Relaxed structures: ZrPtS4

The amount of Cl in ZrPtS4 was varied, by putting it in place of one S atom (site 2 of 4) in cells of 54, 24 and 6 atoms. In each cell the atoms and the lattice relaxed.

Cl substituting for S (site 2 of 4) in ZrPtS4 (P3m1), 2.78% Cl, relaxed in PBE+D3(BJ) (VASP):
{"group": "R3m", "cell": {"a": 10.751, "c": 32.949}, "sites": [["Cl", "3a", 0, 0, 0.4687], ["Pt", "3a", 0, 0, 0.0134], ["Pt", "3a", 0, 0, 0.3468], ["Pt", "3a", 0, 0, 0.6804], ["Pt", "18c", 0.0001, 0.3334, 0.6802], ["S", "3a", 0, 0, 0.1343], ["S", "3a", 0, 0, 0.8024], ["S", "9b", 0.1087, 0.2175, 0.2261], ["S", "9b", 0.1091, 0.5546, 0.5591], ["S", "9b", 0.1104, 0.2207, 0.5595], ["S", "9b", 0.1109, 0.5554, 0.3837], ["S", "9b", 0.1109, 0.5555, 0.0502], ["S", "9b", 0.111, 0.2221, 0.0502], ["S", "9b", 0.222, 0.111, 0.6438], ["S", "9b", 0.2221, 0.4442, 0.6436], ["S", "9b", 0.2222, 0.1111, 0.3103], ["S", "18c", 0.0038, 0.3365, 0.1356], ["Zr", "9b", 0.2174, 0.4348, 0.1834], ["Zr", "9b", 0.2215, 0.1108, 0.8478], ["Zr", "9b", 0.2216, 0.4432, 0.8455]]}

Cl substituting for S (site 2 of 4) in ZrPtS4 (P3m1), 6.25% Cl, spin-polarized, relaxed in PBE+D3(BJ) (VASP):
{"group": "P3m1", "cell": {"a": 7.149, "c": 11.031}, "sites": [["Cl", "1a", 0, 0, 0.7345], ["Pt", "1a", 0, 0, 0.3733], ["Pt", "3d", 0.0001, 0.5001, 0.3735], ["S", "1b", "1/3", "2/3", 0.0159], ["S", "1b", "1/3", "2/3", 0.4839], ["S", "1c", "2/3", "1/3", 0.2633], ["S", "3d", 0.0026, 0.5013, 0.7404], ["S", "3d", 0.1668, 0.3336, 0.2639], ["S", "3d", 0.3305, 0.1652, 0.011], ["S", "3d", 0.3336, 0.1668, 0.4834], ["Zr", "1c", "2/3", "1/3", 0.876], ["Zr", "3d", 0.171, 0.342, 0.8789]]}

Cl substituting for S (site 2 of 4) in ZrPtS4 (P3m1), 25% Cl, relaxed in PBE+D3(BJ) (VASP):
6
Lattice="0 1.7662 -3.0591 0 1.7662 3.0591 11.2514 0 0" pbc="T T T"
S 2.916 1.766 -1.02
Zr 9.978 1.766 -1.02
S 0.207 0 0
S 5.392 0 0
Pt 4.153 1.766 1.02
Cl 8.295 1.766 1.02
